Relaxed structures from a DFT study of Pt on Zr's site in ZrO2 (Pca21)

They can include metastable forms and reference structures, such as a clean host or a free molecule. Learned potentials proposed many of the starting structures, and made any amorphous part.

A periodic cell (O64PtZr31), relaxed in r2SCAN:
96
Lattice="10.5722 0 0 5.2861 -10.1442 0 5.2861 0 -10.1948" pbc="T T T"
Zr 18.697 -6.319 -10.174
Zr 13.394 -6.204 -10.187
Pt 11.007 -8.89 -9.959
O 20.04 -9.92 -9.03
O 14.665 -9.956 -8.925
O 11.997 -5.255 -8.898
O 17.297 -5.263 -8.92
O 14.642 -4.862 -8.912
O 9.355 -4.849 -8.898
O 12.038 -0.158 -8.92
O 6.747 -0.14 -8.922
O 16.572 -7.94 -8.372
O 13.923 -7.24 -8.365
O 6.013 -2.861 -8.399
O 11.301 -2.862 -8.406
O 8.63 -2.165 -8.384
O 8.633 -7.221 -8.33
O 13.929 -2.144 -8.339
O 11.227 -7.945 -8.199
Zr 18.365 -8.937 -7.666
Zr 7.761 -3.884 -7.651
Zr 5.13 -1.177 -7.67
Zr 10.435 -1.177 -7.664
Zr 13.11 -8.926 -7.606
Zr 10.389 -6.183 -7.603
Zr 15.71 -6.242 -7.646
Zr 13.054 -3.865 -7.633
O 9.157 -9.952 -6.411
O 14.452 -9.957 -6.387
O 6.496 -5.255 -6.364
O 14.43 -4.878 -6.357
O 6.524 -0.19 -6.388
O 11.803 -0.185 -6.376
O 11.785 -5.228 -6.346
O 9.126 -4.876 -6.348
O 9.866 -2.193 -5.868
O 7.233 -7.961 -5.833
O 12.522 -7.953 -5.802
O 15.149 -7.273 -5.84
O 9.865 -7.241 -5.777
O 7.207 -2.883 -5.836
O 12.5 -2.868 -5.825
O 4.58 -2.181 -5.826
Zr 10.734 -8.961 -5.119
Zr 16.027 -8.969 -5.114
Zr 8.08 -6.265 -5.08
Zr 13.393 -6.247 -5.077
Zr 5.441 -3.884 -5.087
Zr 10.723 -3.86 -5.061
Zr 8.094 -1.19 -5.12
Zr 13.381 -1.176 -5.115
O 14.64 -9.959 -3.869
O 9.339 -9.948 -3.843
O 6.71 -5.261 -3.812
O 12.008 -5.263 -3.815
O 9.361 -4.914 -3.815
O 14.655 -4.907 -3.798
O 6.699 -0.208 -3.834
O 11.995 -0.214 -3.809
O 8.654 -2.243 -3.356
O 6.003 -7.954 -3.313
O 11.253 -7.966 -3.286
O 13.93 -7.273 -3.262
O 5.994 -2.886 -3.273
O 11.281 -2.897 -3.256
O 3.349 -2.207 -3.296
O 8.605 -7.261 -3.229
Zr 7.731 -8.974 -2.555
Zr 13.036 -8.981 -2.563
Zr 10.417 -6.268 -2.554
Zr 7.772 -3.893 -2.567
Zr 13.061 -3.908 -2.551
Zr 5.106 -1.185 -2.573
Zr 5.141 -6.313 -2.515
Zr 10.364 -1.166 -2.534
O 8.926 -0.032 -1.431
O 9.076 -9.997 -1.286
O 6.524 -5.273 -1.264
O 11.799 -5.271 -1.272
O 9.158 -4.88 -1.273
O 6.388 -0.177 -1.264
O 1.065 -0.06 -1.264
O 3.871 -4.963 -1.248
O 1.927 -2.864 -0.758
O 7.209 -2.891 -0.752
O 7.266 -7.964 -0.651
O 12.507 -7.969 -0.726
O 4.659 -7.364 -0.664
O 9.849 -7.258 -0.724
O 4.555 -2.23 -0.746
O 9.854 -2.235 -0.73
Zr 10.717 -8.948 -0.003
Zr 5.454 -3.905 -0.015
Zr 10.745 -3.899 -0.024
Zr 2.819 -1.211 -0.011
Zr 8.071 -1.196 -0.022

A periodic cell (O64PtZr31, charge +2, atomic moments summing to 1.8 μB), relaxed in r2SCAN:
96
Lattice="10.5722 0 0 5.2861 -10.1442 0 5.2861 0 -10.1948" pbc="T T T"
Zr 16.013 -8.944 -10.181
Zr 13.432 -6.174 -10.157
Zr 8.155 -1.249 -10.175
Zr 18.58 -6.247 -10.128
Pt 11.01 -8.898 -9.998
O 20.069 -9.892 -9.072
O 6.776 -0.082 -8.952
O 14.703 -9.957 -8.907
O 11.997 -5.253 -8.883
O 17.279 -5.221 -8.895
O 9.35 -4.848 -8.9
O 14.645 -4.848 -8.902
O 12.072 -0.129 -8.902
O 16.596 -7.895 -8.392
O 8.656 -7.214 -8.362
O 13.939 -7.233 -8.357
O 6.037 -2.815 -8.411
O 11.311 -2.846 -8.429
O 8.655 -2.154 -8.367
O 13.941 -2.124 -8.359
O 11.24 -7.96 -8.264
Zr 5.13 -1.165 -7.664
Zr 13.155 -8.918 -7.578
Zr 18.354 -8.902 -7.637
Zr 10.391 -6.164 -7.587
Zr 15.707 -6.23 -7.614
Zr 7.769 -3.856 -7.627
Zr 13.055 -3.838 -7.626
Zr 10.468 -1.171 -7.638
O 9.162 -9.935 -6.422
O 14.468 -9.942 -6.369
O 6.501 -5.23 -6.355
O 9.141 -4.866 -6.353
O 14.424 -4.864 -6.353
O 6.537 -0.172 -6.405
O 11.806 -0.157 -6.35
O 11.786 -5.214 -6.334
O 9.865 -2.183 -5.857
O 7.218 -7.934 -5.826
O 12.509 -7.931 -5.824
O 15.144 -7.257 -5.816
O 9.855 -7.244 -5.81
O 7.206 -2.865 -5.834
O 12.491 -2.839 -5.84
O 4.577 -2.16 -5.85
Zr 10.734 -8.954 -5.12
Zr 16.023 -8.951 -5.085
Zr 8.09 -6.249 -5.087
Zr 13.374 -6.231 -5.079
Zr 5.438 -3.85 -5.101
Zr 10.727 -3.844 -5.05
Zr 8.095 -1.175 -5.12
Zr 13.376 -1.158 -5.11
O 14.631 -9.951 -3.859
O 9.336 -9.936 -3.838
O 6.694 -5.257 -3.813
O 12.011 -5.252 -3.795
O 9.354 -4.907 -3.813
O 14.64 -4.868 -3.816
O 6.688 -0.208 -3.84
O 11.991 -0.204 -3.776
O 8.657 -2.245 -3.358
O 6.013 -7.941 -3.261
O 11.262 -7.946 -3.302
O 5.996 -2.887 -3.273
O 3.354 -2.206 -3.313
O 8.611 -7.256 -3.243
O 13.957 -7.267 -3.249
O 11.287 -2.889 -3.247
Zr 7.765 -8.969 -2.569
Zr 13.025 -8.979 -2.577
Zr 10.415 -6.259 -2.551
Zr 5.144 -6.23 -2.63
Zr 7.775 -3.885 -2.569
Zr 5.104 -1.186 -2.574
Zr 13.056 -3.889 -2.539
Zr 10.334 -1.172 -2.538
O 8.908 -0.025 -1.431
O 9.054 -10.009 -1.269
O 9.152 -4.868 -1.266
O 6.375 -0.17 -1.254
O 1.029 -0.018 -1.251
O 6.503 -5.369 -1.237
O 11.777 -5.251 -1.248
O 3.875 -5.058 -1.244
O 1.927 -2.853 -0.754
O 7.205 -2.918 -0.76
O 4.55 -2.266 -0.766
O 12.542 -7.938 -0.74
O 9.84 -7.269 -0.734
O 9.845 -2.212 -0.735
O 7.285 -8.004 -0.586
O 4.657 -7.58 -0.627
Zr 5.462 -3.921 -0.007
Zr 10.728 -3.862 -0.019
Zr 8.051 -1.2 -0.034

A periodic cell (O64PtZr31, charge -2), relaxed in r2SCAN:
96
Lattice="10.5722 0 0 5.2861 -10.1442 0 5.2861 0 -10.1948" pbc="T T T"
Zr 18.668 -6.257 -10.191
Zr 16.017 -3.87 -10.178
Zr 8.079 -1.167 -10.163
Zr 13.39 -1.175 -10.164
O 14.643 -9.974 -8.942
O 19.809 -10.028 -8.885
O 11.973 -5.298 -8.911
O 17.26 -5.278 -8.907
O 9.325 -4.868 -8.921
O 14.623 -4.913 -8.925
O 11.937 -0.229 -8.943
O 6.778 -0.295 -8.816
O 16.561 -7.975 -8.398
O 13.909 -7.284 -8.404
O 8.614 -7.236 -8.357
O 5.981 -2.9 -8.357
O 11.279 -2.912 -8.351
O 13.941 -2.266 -8.397
O 8.667 -2.227 -8.343
O 11.268 -7.995 -7.912
Zr 12.998 -8.979 -7.659
Zr 18.376 -8.998 -7.728
Zr 15.686 -6.28 -7.669
Zr 10.4 -1.194 -7.665
Zr 5.132 -1.103 -7.719
Zr 10.377 -6.291 -7.614
Zr 7.751 -3.903 -7.648
Zr 13.046 -3.913 -7.65
O 14.446 -9.972 -6.399
O 9.172 -9.929 -6.363
O 6.477 -5.264 -6.36
O 14.432 -4.883 -6.373
O 11.825 -0.21 -6.401
O 11.791 -5.283 -6.343
O 9.118 -4.888 -6.347
O 6.507 -0.213 -6.328
O 7.249 -7.957 -5.917
O 15.14 -7.265 -5.873
O 7.227 -2.88 -5.814
O 12.513 -2.891 -5.815
O 4.572 -2.173 -5.829
O 9.878 -2.187 -5.799
O 9.858 -7.2 -5.701
O 12.597 -8.027 -5.627
Zr 16.05 -8.952 -5.169
Zr 10.75 -8.933 -5.131
Zr 8.04 -6.287 -5.067
Zr 13.39 -6.255 -5.088
Zr 5.449 -3.86 -5.112
Zr 10.729 -3.898 -5.096
Zr 8.089 -1.164 -5.119
Zr 13.398 -1.181 -5.124
O 9.352 -9.942 -3.832
O 14.65 -9.917 -3.848
O 12.012 -5.251 -3.8
O 6.741 -5.174 -3.814
O 9.367 -4.865 -3.797
O 14.661 -4.881 -3.823
O 6.704 -0.188 -3.815
O 11.982 -0.143 -3.848
O 6.114 -7.776 -3.541
O 5.984 -2.852 -3.268
O 11.281 -2.867 -3.274
O 3.338 -2.176 -3.276
O 8.631 -2.166 -3.286
O 11.259 -7.958 -3.23
O 8.647 -7.25 -3.245
O 13.947 -7.239 -3.244
Zr 7.77 -8.961 -2.583
Zr 13.031 -8.941 -2.588
Zr 5.14 -6.259 -2.559
Zr 5.121 -1.161 -2.55
Zr 10.395 -1.172 -2.573
Zr 10.407 -6.24 -2.544
Zr 7.771 -3.855 -2.533
Zr 13.052 -3.87 -2.53
O 14.35 -9.986 -1.303
O 9.157 -9.931 -1.285
O 11.777 -5.256 -1.26
O 6.505 -5.244 -1.275
O 9.137 -4.88 -1.262
O 3.86 -4.85 -1.276
O 1.321 -0.383 -1.295
O 6.498 -0.183 -1.283
Pt 5.464 -8.895 -0.875
O 7.22 -7.942 -0.787
O 9.854 -2.203 -0.76
O 12.507 -7.954 -0.726
O 9.845 -7.255 -0.721
O 4.569 -7.133 -0.718
O 1.954 -2.927 -0.676
O 7.208 -2.889 -0.706
O 4.581 -2.18 -0.72
Zr 10.724 -8.966 -0.025
Zr 8.082 -6.249 -0.001
Zr 5.429 -3.891 -0.001

A periodic cell (O64PtZr31, charge -4), relaxed in r2SCAN:
96
Lattice="10.5722 0 0 5.2861 -10.1442 0 5.2861 0 -10.1948" pbc="T T T"
Zr 16.016 -3.91 -10.182
Zr 10.697 -3.833 -10.176
Zr 13.32 -6.294 -10.1
Pt 11.451 -8.059 -9.701
O 14.594 -9.968 -8.962
O 11.924 -0.217 -8.967
O 19.805 -10.019 -8.902
O 17.275 -5.291 -8.908
O 12.006 -5.176 -8.857
O 9.357 -4.907 -8.925
O 14.639 -4.91 -8.908
O 6.755 -0.441 -8.782
O 16.547 -7.998 -8.358
O 8.688 -2.272 -8.4
O 13.947 -2.25 -8.38
O 8.608 -7.23 -8.336
O 5.967 -2.958 -8.322
O 11.305 -2.867 -8.34
O 13.919 -7.218 -8.218
Zr 12.979 -8.995 -7.663
Zr 18.383 -9.009 -7.733
O 11.042 -8.237 -7.728
Zr 7.757 -3.905 -7.663
Zr 10.379 -1.189 -7.7
Zr 5.123 -1.134 -7.712
Zr 10.41 -6.285 -7.619
Zr 15.717 -6.275 -7.649
Zr 13.081 -3.889 -7.62
O 9.176 -9.962 -6.366
O 14.454 -9.997 -6.422
O 9.161 -4.902 -6.377
O 11.842 -0.244 -6.448
O 6.514 -5.289 -6.342
O 11.808 -5.295 -6.333
O 14.467 -4.881 -6.349
O 6.527 -0.26 -6.295
O 7.274 -7.994 -5.874
O 15.191 -7.264 -5.831
O 7.254 -2.918 -5.813
O 12.527 -2.92 -5.78
O 4.589 -2.217 -5.825
O 9.891 -2.21 -5.835
O 12.599 -8.025 -5.673
O 9.896 -7.194 -5.705
Zr 16.038 -9.003 -5.209
Zr 10.771 -8.945 -5.132
Zr 8.093 -6.294 -5.088
Zr 13.427 -6.272 -5.078
Zr 5.466 -3.905 -5.08
Zr 10.741 -3.903 -5.073
Zr 8.11 -1.196 -5.094
Zr 13.415 -1.203 -5.133
O 9.374 -9.984 -3.857
O 14.674 -9.966 -3.883
O 11.985 -0.214 -3.922
O 12.025 -5.27 -3.799
O 6.779 -5.239 -3.788
O 9.383 -4.906 -3.808
O 14.697 -4.92 -3.793
O 6.741 -0.184 -3.794
O 5.994 -7.958 -3.495
O 8.673 -7.306 -3.325
O 13.936 -7.269 -3.297
O 5.995 -2.851 -3.288
O 3.347 -2.198 -3.275
O 8.652 -2.233 -3.314
O 11.261 -7.97 -3.234
O 11.272 -2.894 -3.246
Zr 7.705 -9.007 -2.636
Zr 5.132 -1.162 -2.559
Zr 13.08 -8.949 -2.538
Zr 5.194 -6.377 -2.466
Zr 10.377 -6.282 -2.531
Zr 7.769 -3.877 -2.51
Zr 13.057 -3.897 -2.533
Zr 10.417 -1.14 -2.506
O 14.298 -10.129 -1.414
O 1.357 -0.294 -1.391
O 9.14 -9.871 -1.304
O 7.081 -7.608 -1.262
O 11.777 -5.289 -1.263
O 9.121 -4.887 -1.266
O 6.446 -0.17 -1.279
O 6.428 -5.135 -1.236
O 3.842 -4.819 -1.249
O 4.403 -7.271 -0.876
O 12.45 -7.967 -0.711
O 9.806 -7.252 -0.662
O 1.937 -2.924 -0.682
O 7.198 -2.832 -0.726
O 9.879 -2.226 -0.715
O 4.557 -2.135 -0.735
Zr 10.702 -8.973 -0.027
Zr 13.422 -6.283 -0.026
Zr 2.734 -1.124 -0.046
Zr 8.116 -1.14 -0.007

A periodic cell (O64PtZr31, charge -3, atomic moments summing to 0.9 μB), relaxed in r2SCAN:
96
Lattice="10.5722 0 0 5.2861 -10.1442 0 5.2861 0 -10.1948" pbc="T T T"
Zr 13.308 -6.274 -10.151
Zr 16.014 -3.905 -10.18
Zr 10.701 -3.844 -10.187
Pt 11.208 -8.03 -9.734
O 11.932 -0.217 -8.963
O 14.613 -9.964 -8.946
O 19.816 -10.004 -8.904
O 17.279 -5.288 -8.909
O 12.006 -5.199 -8.862
O 9.349 -4.89 -8.925
O 14.639 -4.92 -8.907
O 6.776 -0.319 -8.806
O 16.544 -7.99 -8.365
O 11.302 -2.882 -8.351
O 8.673 -2.244 -8.384
O 13.952 -2.244 -8.38
O 13.87 -7.275 -8.316
O 8.609 -7.229 -8.331
O 5.987 -2.918 -8.344
Zr 18.376 -9.008 -7.728
O 11.125 -8.191 -7.728
Zr 15.699 -6.279 -7.656
Zr 7.758 -3.9 -7.661
Zr 10.398 -1.204 -7.697
Zr 5.129 -1.115 -7.723
Zr 13.05 -9.033 -7.603
Zr 10.399 -6.254 -7.598
Zr 13.082 -3.887 -7.624
O 9.185 -9.955 -6.371
O 14.463 -10.013 -6.401
O 6.496 -5.292 -6.355
O 9.152 -4.902 -6.371
O 14.451 -4.9 -6.355
O 11.84 -0.24 -6.442
O 11.808 -5.295 -6.326
O 6.537 -0.274 -6.301
O 7.266 -7.993 -5.873
O 15.161 -7.288 -5.862
O 7.255 -2.93 -5.807
O 12.528 -2.916 -5.787
O 4.59 -2.215 -5.844
O 9.891 -2.216 -5.834
O 12.614 -8.046 -5.65
O 9.893 -7.203 -5.701
Zr 16.049 -9.003 -5.192
Zr 10.769 -8.953 -5.128
Zr 8.089 -6.3 -5.086
Zr 13.411 -6.271 -5.065
Zr 5.458 -3.897 -5.096
Zr 10.743 -3.899 -5.064
Zr 8.111 -1.216 -5.08
Zr 13.419 -1.204 -5.135
O 9.373 -9.983 -3.851
O 14.671 -9.961 -3.875
O 11.989 -0.211 -3.916
O 12.023 -5.269 -3.791
O 6.761 -5.248 -3.792
O 9.375 -4.905 -3.805
O 14.693 -4.917 -3.809
O 6.735 -0.196 -3.796
O 6.002 -7.948 -3.482
O 8.661 -7.3 -3.306
O 13.94 -7.255 -3.262
O 5.997 -2.858 -3.292
O 3.353 -2.203 -3.284
O 8.658 -2.231 -3.307
O 11.264 -7.974 -3.235
O 11.272 -2.892 -3.243
Zr 7.713 -9.019 -2.628
Zr 5.131 -1.168 -2.558
Zr 13.081 -8.963 -2.547
Zr 5.194 -6.341 -2.521
Zr 10.379 -6.287 -2.535
Zr 7.769 -3.875 -2.52
Zr 13.054 -3.89 -2.53
Zr 10.424 -1.133 -2.498
O 14.302 -10.125 -1.408
O 1.366 -0.299 -1.383
O 9.144 -9.883 -1.289
O 11.77 -5.285 -1.258
O 3.842 -4.852 -1.262
O 9.113 -4.889 -1.261
O 6.451 -0.167 -1.281
O 7.096 -7.659 -1.195
O 6.44 -5.155 -1.245
O 4.483 -7.271 -0.854
O 12.48 -7.961 -0.708
O 9.81 -7.254 -0.674
O 1.943 -2.93 -0.681
O 7.198 -2.837 -0.731
O 4.556 -2.151 -0.736
O 9.88 -2.224 -0.715
Zr 10.712 -8.968 -0.029
Zr 13.403 -6.268 -0.019
Zr 2.743 -1.135 -0.042
Zr 8.116 -1.141 -0.008

A periodic cell (O64PtZr31, charge -1, atomic moments summing to 0.9 μB), relaxed in r2SCAN:
96
Lattice="10.5722 0 0 5.2861 -10.1442 0 5.2861 0 -10.1948" pbc="T T T"
Zr 18.672 -6.283 -10.182
Pt 10.875 -8.781 -9.938
O 19.942 -9.86 -9.001
O 6.683 -0.11 -8.969
O 14.639 -9.958 -8.944
O 11.974 -5.282 -8.896
O 17.269 -5.263 -8.905
O 14.62 -4.864 -8.911
O 9.331 -4.834 -8.911
O 12 -0.178 -8.947
O 16.559 -7.948 -8.371
O 13.903 -7.252 -8.371
O 5.992 -2.859 -8.375
O 11.285 -2.882 -8.392
O 8.61 -2.152 -8.354
O 13.919 -2.134 -8.352
O 8.622 -7.203 -8.311
O 11.252 -7.982 -7.89
Zr 18.346 -8.945 -7.689
Zr 7.754 -3.873 -7.653
Zr 10.414 -1.18 -7.681
Zr 5.125 -1.137 -7.704
Zr 13.09 -8.954 -7.621
Zr 10.371 -6.191 -7.584
Zr 15.693 -6.243 -7.648
Zr 13.051 -3.871 -7.645
O 14.466 -9.961 -6.395
O 9.17 -9.936 -6.415
O 6.489 -5.254 -6.36
O 14.427 -4.875 -6.361
O 6.545 -0.232 -6.394
O 11.812 -0.185 -6.418
O 11.796 -5.24 -6.338
O 9.13 -4.873 -6.349
O 9.884 -2.193 -5.854
O 7.241 -7.959 -5.833
O 15.163 -7.255 -5.836
O 7.23 -2.902 -5.808
O 12.509 -2.873 -5.828
O 4.593 -2.176 -5.845
O 12.596 -8.014 -5.689
O 9.876 -7.203 -5.699
Zr 16.034 -8.972 -5.137
Zr 10.763 -8.949 -5.145
Zr 8.076 -6.267 -5.065
Zr 13.398 -6.25 -5.066
Zr 5.443 -3.877 -5.093
Zr 10.736 -3.868 -5.059
Zr 8.11 -1.193 -5.118
Zr 13.398 -1.172 -5.139
O 9.35 -9.95 -3.859
O 14.648 -9.953 -3.872
O 11.992 -0.179 -3.895
O 6.716 -5.256 -3.802
O 12.015 -5.258 -3.803
O 9.364 -4.899 -3.808
O 14.666 -4.906 -3.802
O 6.708 -0.209 -3.844
O 5.994 -7.968 -3.304
O 11.253 -7.98 -3.259
O 5.999 -2.88 -3.274
O 3.357 -2.201 -3.307
O 8.662 -2.23 -3.332
O 8.599 -7.257 -3.206
O 13.931 -7.257 -3.235
O 11.29 -2.891 -3.248
Zr 7.729 -9.013 -2.557
Zr 13.055 -8.983 -2.576
Zr 10.402 -6.28 -2.553
Zr 7.778 -3.883 -2.558
Zr 5.125 -1.168 -2.587
Zr 5.144 -6.308 -2.512
Zr 13.065 -3.893 -2.535
Zr 10.413 -1.147 -2.531
O 14.302 -10.117 -1.412
O 1.385 -0.381 -1.397
O 9.181 -9.931 -1.292
O 6.512 -5.255 -1.26
O 11.787 -5.29 -1.268
O 3.87 -4.932 -1.263
O 9.145 -4.882 -1.266
O 6.461 -0.193 -1.287
O 4.564 -2.207 -0.759
O 7.188 -7.961 -0.706
O 12.511 -7.974 -0.717
O 4.595 -7.272 -0.652
O 9.844 -7.251 -0.704
O 1.976 -2.957 -0.679
O 7.217 -2.883 -0.736
O 9.878 -2.214 -0.719
Zr 2.809 -1.175 -0.054
Zr 10.731 -8.962 -0.028
Zr 8.084 -6.241 -0.006
Zr 5.44 -3.896 -0.016
Zr 10.746 -3.9 -0.012
Zr 8.09 -1.173 -0.041

A periodic cell (O64PtZr31, charge +1, atomic moments summing to 0.9 μB), relaxed in r2SCAN:
96
Lattice="10.5722 0 0 5.2861 -10.1442 0 5.2861 0 -10.1948" pbc="T T T"
Zr 16.005 -8.942 -10.188
Zr 13.407 -6.193 -10.173
Zr 8.13 -1.231 -10.178
Zr 18.621 -6.281 -10.146
Pt 10.993 -8.876 -9.983
O 20.041 -9.907 -9.04
O 14.69 -9.957 -8.912
O 11.998 -5.253 -8.887
O 17.292 -5.237 -8.905
O 14.647 -4.855 -8.903
O 9.353 -4.847 -8.897
O 6.759 -0.101 -8.939
O 12.05 -0.142 -8.906
O 16.594 -7.906 -8.392
O 13.937 -7.24 -8.361
O 11.308 -2.852 -8.415
O 6.031 -2.828 -8.408
O 8.65 -2.157 -8.371
O 13.94 -2.138 -8.35
O 8.652 -7.213 -8.348
O 11.239 -7.95 -8.243
Zr 18.368 -8.92 -7.656
Zr 5.13 -1.162 -7.67
Zr 13.136 -8.925 -7.593
Zr 10.391 -6.169 -7.591
Zr 15.708 -6.233 -7.626
Zr 7.766 -3.866 -7.636
Zr 13.058 -3.85 -7.625
Zr 10.46 -1.172 -7.642
O 9.161 -9.94 -6.41
O 14.463 -9.947 -6.377
O 6.498 -5.235 -6.357
O 6.533 -0.177 -6.396
O 11.808 -0.166 -6.355
O 11.787 -5.218 -6.333
O 9.135 -4.869 -6.349
O 14.426 -4.872 -6.35
O 9.867 -2.186 -5.858
O 7.226 -7.938 -5.84
O 12.516 -7.936 -5.817
O 15.146 -7.263 -5.827
O 9.86 -7.241 -5.798
O 7.209 -2.869 -5.835
O 12.495 -2.847 -5.834
O 4.577 -2.167 -5.839
Zr 10.735 -8.956 -5.118
Zr 16.031 -8.955 -5.094
Zr 8.087 -6.255 -5.081
Zr 13.385 -6.237 -5.072
Zr 5.438 -3.857 -5.092
Zr 10.73 -3.848 -5.051
Zr 8.096 -1.177 -5.119
Zr 13.382 -1.163 -5.106
O 14.636 -9.951 -3.865
O 9.341 -9.938 -3.835
O 6.705 -5.254 -3.81
O 12.016 -5.253 -3.797
O 9.36 -4.904 -3.812
O 14.654 -4.885 -3.802
O 6.695 -0.204 -3.836
O 11.998 -0.205 -3.779
O 8.655 -2.237 -3.356
O 6.015 -7.938 -3.301
O 11.261 -7.948 -3.3
O 5.998 -2.88 -3.273
O 3.355 -2.209 -3.306
O 8.614 -7.255 -3.243
O 13.955 -7.268 -3.246
O 11.288 -2.889 -3.249
Zr 13.03 -8.974 -2.573
Zr 5.161 -6.259 -2.577
Zr 10.416 -6.258 -2.553
Zr 7.775 -3.881 -2.562
Zr 5.102 -1.181 -2.57
Zr 7.748 -8.957 -2.547
Zr 13.063 -3.895 -2.538
Zr 10.346 -1.166 -2.536
O 8.91 -0.025 -1.432
O 9.061 -10.011 -1.275
O 6.51 -5.295 -1.251
O 11.783 -5.254 -1.252
O 9.152 -4.874 -1.267
O 6.379 -0.168 -1.256
O 1.017 -0.008 -1.253
O 3.87 -5.025 -1.241
O 7.207 -2.894 -0.754
O 1.923 -2.85 -0.757
O 4.549 -2.253 -0.758
O 12.52 -7.946 -0.74
O 4.676 -7.484 -0.67
O 9.843 -7.265 -0.738
O 9.845 -2.221 -0.737
O 7.273 -7.958 -0.638
Zr 5.459 -3.908 -0.005
Zr 10.731 -3.873 -0.015
Zr 8.058 -1.19 -0.02

A periodic cell (O64PtZr31, charge -2), relaxed in r2SCAN:
96
Lattice="10.5722 0 0 5.2861 -10.1442 0 5.2861 0 -10.1948" pbc="T T T"
Pt 10.885 -8.717 -9.993
O 14.628 -9.959 -8.98
O 19.92 -9.828 -9.028
O 11.982 -0.185 -8.975
O 6.672 -0.07 -8.997
O 11.952 -5.306 -8.885
O 17.256 -5.265 -8.913
O 14.607 -4.869 -8.915
O 9.323 -4.846 -8.924
O 16.532 -7.956 -8.368
O 11.278 -2.889 -8.393
O 5.987 -2.85 -8.381
O 8.607 -2.157 -8.369
O 13.916 -2.132 -8.372
O 8.62 -7.201 -8.299
O 13.829 -7.249 -8.339
Zr 18.343 -8.956 -7.721
Zr 15.678 -6.243 -7.655
Zr 7.757 -3.881 -7.67
Zr 13.045 -3.876 -7.657
Zr 10.401 -1.174 -7.71
Zr 5.117 -1.1 -7.748
Zr 13.034 -8.969 -7.609
Zr 10.376 -6.276 -7.549
O 11.171 -8.122 -7.35
O 11.813 -0.188 -6.453
O 14.473 -9.959 -6.438
O 9.166 -9.939 -6.449
O 6.482 -5.253 -6.375
O 9.145 -4.887 -6.38
O 14.429 -4.862 -6.371
O 6.58 -0.314 -6.41
O 11.811 -5.273 -6.335
O 4.592 -2.171 -5.866
O 9.884 -2.192 -5.867
O 7.255 -7.963 -5.847
O 15.188 -7.223 -5.833
O 7.251 -2.932 -5.8
O 12.508 -2.879 -5.841
O 12.735 -8.104 -5.478
O 9.858 -7.107 -5.542
Zr 16.03 -8.967 -5.174
Zr 10.8 -8.889 -5.225
Zr 13.402 -1.16 -5.167
Zr 8.044 -6.254 -5.058
Zr 5.44 -3.859 -5.107
Zr 10.735 -3.879 -5.078
Zr 8.108 -1.193 -5.135
Zr 13.411 -6.248 -5.049
O 9.338 -9.924 -3.906
O 14.644 -9.941 -3.906
O 6.685 -0.205 -3.87
O 11.973 -0.167 -3.939
O 12.003 -5.251 -3.805
O 6.7 -5.235 -3.795
O 9.34 -4.862 -3.811
O 14.656 -4.891 -3.816
O 5.982 -7.955 -3.347
O 5.987 -2.861 -3.284
O 11.277 -2.883 -3.267
O 3.35 -2.188 -3.334
O 8.65 -2.213 -3.336
O 11.228 -7.979 -3.223
O 8.561 -7.218 -3.168
O 13.925 -7.209 -3.181
Zr 7.718 -9.01 -2.596
Zr 13.042 -8.967 -2.621
Zr 10.376 -6.271 -2.564
Zr 7.769 -3.859 -2.557
Zr 5.115 -1.132 -2.623
Zr 5.142 -6.299 -2.515
Zr 13.05 -3.872 -2.543
Zr 10.409 -1.132 -2.545
O 14.284 -10.12 -1.461
O 1.449 -0.449 -1.47
O 9.19 -9.9 -1.324
O 11.776 -5.287 -1.277
O 6.499 -5.234 -1.252
O 3.861 -4.896 -1.278
O 9.128 -4.872 -1.266
O 6.459 -0.183 -1.317
O 7.191 -7.941 -0.781
O 4.556 -2.188 -0.772
O 12.52 -7.978 -0.704
O 4.585 -7.217 -0.679
O 9.845 -7.227 -0.674
O 1.974 -2.969 -0.669
O 7.211 -2.869 -0.73
O 9.883 -2.2 -0.727
Zr 10.73 -8.954 -0.055
Zr 2.807 -1.157 -0.076
Zr 8.095 -1.147 -0.069
Zr 8.051 -6.252 -0.018
Zr 13.39 -6.269 -0.006
Zr 5.417 -3.885 -0.014
Zr 10.738 -3.896 -0.018
